Relaxed structures: Hf3PtS8

One point defect at a time was put into a sheet of Hf3PtS8: S vacancy (site 1 of 4); Hf vacancy (site 1 of 2); Pt-on-Hf antisite (site 1 of 2). The perfect cell has 36 atoms. Its lattice was held, and the atoms relaxed.

A sheet of Hf3PtS8, relaxed in HSE06:
36
Lattice="10.8638 0 0 0 12.2535 0 0 0 15.9873" pbc="T T F"
S 0 4.203 6.53
S 3.621 4.203 6.53
S 7.243 4.203 6.53
S 1.811 7.41 6.493
S 5.432 7.41 6.493
S 9.053 7.41 6.493
S 1.811 1.046 6.603
S 5.432 1.046 6.603
S 9.053 1.046 6.603
S 0 10.164 6.655
S 3.621 10.164 6.655
S 7.243 10.164 6.655
Hf 0 6.351 7.92
Hf 3.621 6.351 7.92
Hf 7.243 6.351 7.92
Hf 1.811 3.18 7.994
Hf 5.432 3.18 7.994
Hf 9.053 3.18 7.994
Pt 1.811 9.307 7.994
Pt 5.432 9.307 7.994
Pt 9.053 9.307 7.994
Hf 0 0.01 8.068
Hf 3.621 0.01 8.068
Hf 7.243 0.01 8.068
S 0 8.451 9.333
S 3.621 8.451 9.333
S 7.243 8.451 9.333
S 1.811 5.315 9.384
S 5.432 5.315 9.384
S 9.053 5.315 9.384
S 0 2.158 9.458
S 3.621 2.158 9.458
S 7.243 2.158 9.458
S 1.811 11.204 9.495
S 5.432 11.204 9.495
S 9.053 11.204 9.495

A sheet of Hf3PtS8, relaxed in PBEsol:
36
Lattice="10.7612 0 0 0 11.9956 0 0 0 15.9873" pbc="T T F"
S 1.794 7.262 6.428
S 5.381 7.262 6.428
S 8.968 7.262 6.428
S 0 4.101 6.512
S 3.587 4.101 6.512
S 7.174 4.101 6.512
S 1.794 0.99 6.624
S 5.381 0.99 6.624
S 8.968 0.99 6.624
S 0 9.954 6.628
S 3.587 9.954 6.628
S 7.174 9.954 6.628
Hf 0 6.242 7.88
Hf 3.587 6.242 7.88
Hf 7.174 6.242 7.88
Hf 1.794 3.114 7.994
Hf 5.381 3.114 7.994
Hf 8.968 3.114 7.994
Pt 1.794 9.111 7.994
Pt 5.381 9.111 7.994
Pt 8.968 9.111 7.994
Hf 0 11.981 8.107
Hf 3.587 11.981 8.107
Hf 7.174 11.981 8.107
S 1.794 5.237 9.363
S 5.381 5.237 9.363
S 8.968 5.237 9.363
S 0 8.269 9.36
S 3.587 8.269 9.36
S 7.174 8.269 9.36
S 0 2.126 9.476
S 3.587 2.126 9.476
S 7.174 2.126 9.476
S 1.794 10.961 9.56
S 5.381 10.961 9.56
S 8.968 10.961 9.56

A neutral S vacancy (site 1 of 4) in a sheet of Hf3PtS8, 36-atom cell, relaxed in HSE06:
35
Lattice="10.8638 0 0 0 12.2535 0 0 0 15.9873" pbc="T T F"
S 0 4.151 6.475
S 1.793 7.444 6.475
S 5.432 7.441 6.496
S 9.071 7.444 6.475
S 1.816 1.044 6.645
S 9.048 1.044 6.645
S 3.61 4.202 6.564
S 7.253 4.202 6.564
S 0 10.159 6.601
S 3.679 10.221 6.612
S 7.184 10.221 6.612
S 5.432 1.034 6.662
Hf 0 6.179 7.738
Hf 3.601 6.403 7.929
Hf 7.263 6.403 7.929
Pt 1.779 9.348 7.901
Pt 9.085 9.348 7.901
Hf 5.432 3.214 8.004
Pt 5.432 9.342 7.987
Hf 1.846 3.125 8.054
Hf 9.018 3.125 8.054
Hf 0 12.173 8.095
Hf 3.62 12.227 8.11
Hf 7.244 12.227 8.11
S 3.589 8.478 9.313
S 7.275 8.478 9.313
S 5.432 5.344 9.378
S 1.743 5.374 9.353
S 9.121 5.374 9.353
S 0 2.144 9.471
S 3.626 2.166 9.501
S 7.238 2.166 9.501
S 1.779 11.141 9.51
S 9.084 11.141 9.51
S 5.432 11.206 9.549

A neutral S vacancy (site 1 of 4) in a sheet of Hf3PtS8, 36-atom cell, relaxed in PBEsol:
35
Lattice="10.7612 0 0 0 11.9956 0 0 0 15.9873" pbc="T T F"
S 1.77 7.293 6.426
S 5.381 7.297 6.444
S 8.991 7.293 6.426
S 0 4.066 6.486
S 0 9.957 6.547
S 3.574 4.094 6.555
S 7.187 4.094 6.555
S 3.646 10.022 6.559
S 7.115 10.022 6.559
S 1.798 1.001 6.661
S 5.381 0.977 6.678
S 8.964 1.001 6.661
Hf 0 6.074 7.757
Hf 3.564 6.276 7.888
Hf 7.197 6.276 7.888
Pt 1.767 9.174 7.883
Pt 8.994 9.174 7.883
Hf 5.381 3.136 8.015
Pt 5.381 9.173 7.975
Hf 1.825 3.047 8.073
Hf 8.936 3.047 8.073
Hf 0 11.872 8.118
Hf 3.581 11.929 8.14
Hf 7.181 11.929 8.14
S 3.55 8.314 9.315
S 7.212 8.314 9.315
S 1.738 5.292 9.358
S 5.381 5.262 9.361
S 9.024 5.292 9.358
S 0 2.093 9.499
S 3.595 2.121 9.524
S 7.167 2.121 9.524
S 1.756 10.892 9.569
S 9.005 10.892 9.569
S 5.381 10.977 9.611

A neutral S vacancy (site 1 of 4) in a sheet of Hf3PtS8, 36-atom cell, relaxed in r2SCAN:
35
Lattice="10.8762 0 0 0 12.2627 0 0 0 15.9873" pbc="T T F"
S 0 4.151 6.476
S 1.792 7.443 6.484
S 5.438 7.434 6.495
S 9.084 7.443 6.484
S 1.816 1.045 6.648
S 9.06 1.045 6.648
S 3.616 4.203 6.568
S 7.26 4.203 6.568
S 0 10.178 6.598
S 3.69 10.244 6.587
S 7.187 10.244 6.587
S 5.438 1.039 6.662
Hf 0 6.171 7.738
Hf 3.604 6.4 7.93
Hf 7.272 6.4 7.93
Pt 1.787 9.364 7.903
Pt 9.089 9.364 7.903
Hf 5.438 3.215 8.006
Pt 5.438 9.356 7.979
Hf 1.85 3.122 8.057
Hf 9.026 3.122 8.057
Hf 0 12.18 8.102
Hf 3.624 12.234 8.105
Hf 7.252 12.234 8.105
S 3.597 8.477 9.319
S 7.279 8.477 9.319
S 5.438 5.345 9.378
S 1.747 5.374 9.353
S 9.129 5.374 9.353
S 0 2.146 9.471
S 3.63 2.166 9.498
S 7.246 2.166 9.498
S 1.785 11.162 9.518
S 9.091 11.162 9.518
S 5.438 11.23 9.55

A neutral Hf vacancy (site 1 of 2) in a sheet of Hf3PtS8, 36-atom cell, relaxed in HSE06:
35
Lattice="10.8638 0 0 0 12.2535 0 0 0 15.9873" pbc="T T F"
S 0 3.984 6.012
S 3.722 4.353 6.424
S 7.142 4.353 6.424
S 1.803 0.9 6.459
S 9.061 0.9 6.459
S 5.432 0.989 6.529
S 5.432 7.438 6.526
S 3.586 10.035 6.794
S 7.278 10.035 6.794
S 0 10.015 6.922
S 1.568 7.102 7.242
S 9.296 7.102 7.242
Hf 1.75 3.2 7.482
Hf 9.113 3.2 7.482
Hf 5.432 3.101 7.848
Hf 3.606 12.239 8.033
Hf 7.258 12.239 8.033
Hf 0 0.041 8.07
Hf 3.798 6.372 8.071
Hf 7.066 6.372 8.071
Pt 5.432 9.248 8.139
Pt 1.776 9.259 8.313
Pt 9.088 9.259 8.313
S 1.539 5.683 8.801
S 9.325 5.683 8.801
S 3.505 2.252 9.224
S 7.359 2.252 9.224
S 0 2.395 9.155
S 5.432 5.188 9.518
S 5.432 11.237 9.5
S 3.656 8.421 9.561
S 7.208 8.421 9.561
S 1.815 11.332 9.555
S 9.049 11.332 9.555
S 0 8.624 9.73

A neutral Hf vacancy (site 1 of 2) in a sheet of Hf3PtS8, 36-atom cell, relaxed in PBEsol:
35
Lattice="10.7612 0 0 0 11.9956 0 0 0 15.9873" pbc="T T F"
S 0 3.94 6.027
S 3.686 4.26 6.392
S 7.075 4.26 6.392
S 5.381 7.275 6.44
S 1.786 0.852 6.472
S 5.381 0.941 6.544
S 8.975 0.852 6.472
S 3.544 9.818 6.768
S 7.217 9.818 6.768
S 0 9.804 6.87
S 1.519 6.939 7.238
S 9.242 6.939 7.238
Hf 1.74 3.132 7.493
Hf 9.022 3.132 7.493
Hf 5.381 3.043 7.832
Hf 3.768 6.265 8.018
Hf 6.993 6.265 8.018
Hf 0 0.004 8.095
Pt 5.381 9.02 8.122
Hf 3.565 11.975 8.066
Hf 7.196 11.975 8.066
Pt 1.762 9.091 8.311
Pt 8.999 9.091 8.311
S 1.527 5.534 8.811
S 9.234 5.534 8.811
S 3.472 2.23 9.239
S 7.29 2.23 9.239
S 0 2.35 9.166
S 5.381 5.105 9.493
S 5.381 10.984 9.534
S 3.611 8.242 9.575
S 7.15 8.242 9.575
S 1.798 11.125 9.621
S 8.963 11.125 9.621
S 0 8.436 9.737

A neutral Hf vacancy (site 1 of 2) in a sheet of Hf3PtS8, 36-atom cell, relaxed in r2SCAN:
35
Lattice="10.8762 0 0 0 12.2627 0 0 0 15.9873" pbc="T T F"
S 0 3.992 6.017
S 3.723 4.347 6.421
S 7.153 4.347 6.421
S 1.807 0.905 6.462
S 9.07 0.905 6.462
S 5.438 0.992 6.532
S 5.438 7.433 6.512
S 3.584 10.056 6.785
S 7.292 10.056 6.785
S 0 10.034 6.908
S 1.57 7.102 7.243
S 9.306 7.102 7.243
Hf 1.752 3.201 7.483
Hf 9.124 3.201 7.483
Hf 5.438 3.102 7.844
Hf 3.609 12.256 8.037
Hf 7.267 12.256 8.037
Hf 0 0.041 8.072
Hf 3.805 6.372 8.059
Hf 7.071 6.372 8.059
Pt 5.438 9.249 8.134
Pt 1.775 9.269 8.319
Pt 9.101 9.269 8.319
S 1.549 5.671 8.803
S 9.327 5.671 8.803
S 3.513 2.256 9.226
S 7.363 2.256 9.226
S 0 2.394 9.154
S 5.438 5.195 9.511
S 5.438 11.253 9.499
S 3.66 8.414 9.568
S 7.217 8.414 9.568
S 1.817 11.359 9.562
S 9.059 11.359 9.562
S 0 8.625 9.752

A neutral Pt-on-Hf antisite (site 1 of 2) in a sheet of Hf3PtS8, 36-atom cell, relaxed in HSE06:
36
Lattice="10.8638 0 0 0 12.2535 0 0 0 15.9873" pbc="T T F"
S 3.623 4.231 6.542
S 7.241 4.231 6.542
S 0 4.276 6.534
S 5.432 7.399 6.534
S 1.81 1.062 6.587
S 5.432 1.063 6.6
S 9.054 1.062 6.587
S 1.674 7.346 6.606
S 9.189 7.346 6.606
S 0 10.158 6.632
S 3.627 10.165 6.653
S 7.237 10.165 6.653
Pt 0 6.271 7.931
Hf 0 0.017 8.049
Hf 1.796 3.205 7.98
Hf 5.432 3.185 7.995
Hf 9.068 3.205 7.98
Hf 3.602 6.35 7.968
Hf 7.262 6.35 7.968
Pt 1.8 9.298 7.972
Pt 5.432 9.314 8
Pt 9.064 9.298 7.972
Hf 3.614 0.022 8.059
Hf 7.25 0.022 8.059
S 0 8.287 9.157
S 3.612 8.464 9.338
S 7.252 8.464 9.338
S 0 2.163 9.44
S 3.611 2.171 9.448
S 7.253 2.171 9.448
S 1.721 5.341 9.369
S 5.432 5.312 9.416
S 9.143 5.341 9.369
S 1.801 11.21 9.476
S 5.432 11.224 9.484
S 9.063 11.21 9.476

A neutral Pt-on-Hf antisite (site 1 of 2) in a sheet of Hf3PtS8, 36-atom cell, relaxed in PBEsol:
36
Lattice="10.7612 0 0 0 11.9956 0 0 0 15.9873" pbc="T T F"
S 0 4.139 6.475
S 3.587 4.144 6.525
S 7.174 4.144 6.525
S 5.381 7.234 6.484
S 1.794 1.007 6.599
S 5.381 1.017 6.61
S 8.967 1.007 6.599
S 1.658 7.193 6.571
S 9.103 7.193 6.571
S 0 9.956 6.595
S 3.601 9.954 6.619
S 7.16 9.954 6.619
Pt 0 6.102 7.907
Hf 1.777 3.142 7.97
Hf 5.381 3.111 7.987
Hf 8.984 3.142 7.97
Hf 3.576 6.241 7.953
Hf 7.185 6.241 7.953
Pt 1.788 9.126 7.969
Pt 5.381 9.114 7.998
Pt 8.973 9.126 7.969
Hf 3.575 0.001 8.087
Hf 7.187 0.001 8.087
Hf 0 11.987 8.08
S 0 8.106 9.154
S 0 2.138 9.447
S 1.719 5.235 9.381
S 5.381 5.229 9.412
S 9.043 5.235 9.381
S 3.572 8.3 9.371
S 7.189 8.3 9.371
S 3.578 2.137 9.456
S 7.183 2.137 9.456
S 1.783 10.986 9.543
S 5.381 10.985 9.535
S 8.978 10.986 9.543

A neutral Pt-on-Hf antisite (site 1 of 2) in a sheet of Hf3PtS8, 36-atom cell, relaxed in r2SCAN:
36
Lattice="10.8762 0 0 0 12.2627 0 0 0 15.9873" pbc="T T F"
S 3.627 4.233 6.543
S 7.25 4.233 6.543
S 0 4.265 6.528
S 5.438 7.394 6.531
S 1.812 1.063 6.591
S 5.438 1.065 6.603
S 9.064 1.063 6.591
S 1.686 7.347 6.598
S 9.191 7.347 6.598
S 0 10.182 6.619
S 3.632 10.186 6.639
S 7.244 10.186 6.639
Pt 0 6.269 7.931
Hf 1.798 3.205 7.979
Hf 5.438 3.184 7.992
Hf 9.078 3.205 7.979
Hf 3.609 6.348 7.969
Hf 7.267 6.348 7.969
Pt 1.803 9.31 7.971
Pt 5.438 9.322 7.998
Pt 9.073 9.31 7.971
Hf 0 0.019 8.053
Hf 3.617 0.025 8.062
Hf 7.259 0.025 8.062
S 0 8.291 9.169
S 3.615 8.46 9.348
S 7.261 8.46 9.348
S 0 2.167 9.438
S 3.616 2.173 9.446
S 7.26 2.173 9.446
S 1.733 5.337 9.375
S 5.438 5.313 9.415
S 9.143 5.337 9.375
S 1.803 11.232 9.483
S 5.438 11.243 9.487
S 9.073 11.232 9.483
